Relaxed structures: SrTiO3

In SrTiO3, one Ti atom in 8 was replaced by Y, Rh or Lu. All runs used one cell of 40 atoms, in which the atoms and the lattice relaxed.

Y substituting for Ti in SrTiO3 (I4/mcm), 1 in 8, spin-polarized, relaxed in r2SCAN (VASP):
{"group": "I4/m", "cell": {"a": 7.905, "c": 15.955}, "sites": [["O", "4e", 0, 0, 0.1363], ["O", "4e", 0, 0, 0.3775], ["O", "8g", 0, 0.5, 0.1265], ["O", "8h", 0.0413, 0.7522, 0.5], ["O", "8h", 0.0487, 0.7318, 0], ["O", "16i", 0.0098, 0.2508, 0.2541], ["Sr", "16i", 0.2453, 0.2472, 0.3728], ["Ti", "2b", 0, 0, 0.5], ["Ti", "4c", 0, 0.5, 0], ["Ti", "4d", 0, 0.5, 0.25], ["Ti", "4e", 0, 0, 0.2517], ["Y", "2a", 0, 0, 0]]}

Y substituting for Ti in SrTiO3 (I4/mcm), 1 in 8, spin-polarized, relaxed in PBEsol (VASP):
{"group": "I4/m", "cell": {"a": 7.858, "c": 15.893}, "sites": [["O", "4e", 0, 0, 0.1359], ["O", "4e", 0, 0, 0.3775], ["O", "8g", 0, 0.5, 0.1263], ["O", "8h", 0.0451, 0.7519, 0.5], ["O", "8h", 0.054, 0.7321, 0], ["O", "16i", 0.0123, 0.2508, 0.2542], ["Sr", "16i", 0.2452, 0.2466, 0.3726], ["Ti", "2b", 0, 0, 0.5], ["Ti", "4c", 0, 0.5, 0], ["Ti", "4d", 0, 0.5, 0.25], ["Ti", "4e", 0, 0, 0.2516], ["Y", "2a", 0, 0, 0]]}

Rh substituting for Ti in SrTiO3 (I4/mcm), 1 in 8, spin-polarized, relaxed in r2SCAN (VASP):
{"group": "I4/m", "cell": {"a": 7.805, "c": 15.734}, "sites": [["O", "4e", 0, 0, 0.1278], ["O", "4e", 0, 0, 0.3756], ["O", "8g", 0, 0.5, 0.125], ["O", "8h", 0.0217, 0.7492, 0.5], ["O", "8h", 0.0228, 0.7493, 0], ["O", "16i", 0.0178, 0.2504, 0.2513], ["Rh", "2a", 0, 0, 0], ["Sr", "16i", 0.2495, 0.7496, 0.374], ["Ti", "2b", 0, 0, 0.5], ["Ti", "4c", 0, 0.5, 0], ["Ti", "4d", 0, 0.5, 0.25], ["Ti", "4e", 0, 0, 0.2494]]}

Lu substituting for Ti in SrTiO3 (I4/mcm), 1 in 8, spin-polarized, relaxed in r2SCAN (VASP):
{"group": "I4/m", "cell": {"a": 7.885, "c": 15.908}, "sites": [["Lu", "2a", 0, 0, 0], ["O", "4e", 0, 0, 0.1345], ["O", "4e", 0, 0, 0.3772], ["O", "8g", 0, 0.5, 0.1262], ["O", "8h", 0.0392, 0.7515, 0.5], ["O", "8h", 0.0451, 0.735, 0], ["O", "16i", 0.0115, 0.2507, 0.2535], ["Sr", "16i", 0.2465, 0.2474, 0.3728], ["Ti", "2b", 0, 0, 0.5], ["Ti", "4c", 0, 0.5, 0], ["Ti", "4d", 0, 0.5, 0.25], ["Ti", "4e", 0, 0, 0.2511]]}

Lu substituting for Ti in SrTiO3 (I4/mcm), 1 in 8, spin-polarized, relaxed in PBEsol (VASP):
{"group": "I4/m", "cell": {"a": 7.837, "c": 15.852}, "sites": [["Lu", "2a", 0, 0, 0], ["O", "4e", 0, 0, 0.1342], ["O", "4e", 0, 0, 0.3772], ["O", "8g", 0, 0.5, 0.126], ["O", "8h", 0.0425, 0.7514, 0.5], ["O", "8h", 0.0497, 0.7352, 0], ["O", "16i", 0.0144, 0.2506, 0.2535], ["Sr", "16i", 0.2463, 0.2468, 0.3726], ["Ti", "2b", 0, 0, 0.5], ["Ti", "4c", 0, 0.5, 0], ["Ti", "4d", 0, 0.5, 0.25], ["Ti", "4e", 0, 0, 0.251]]}
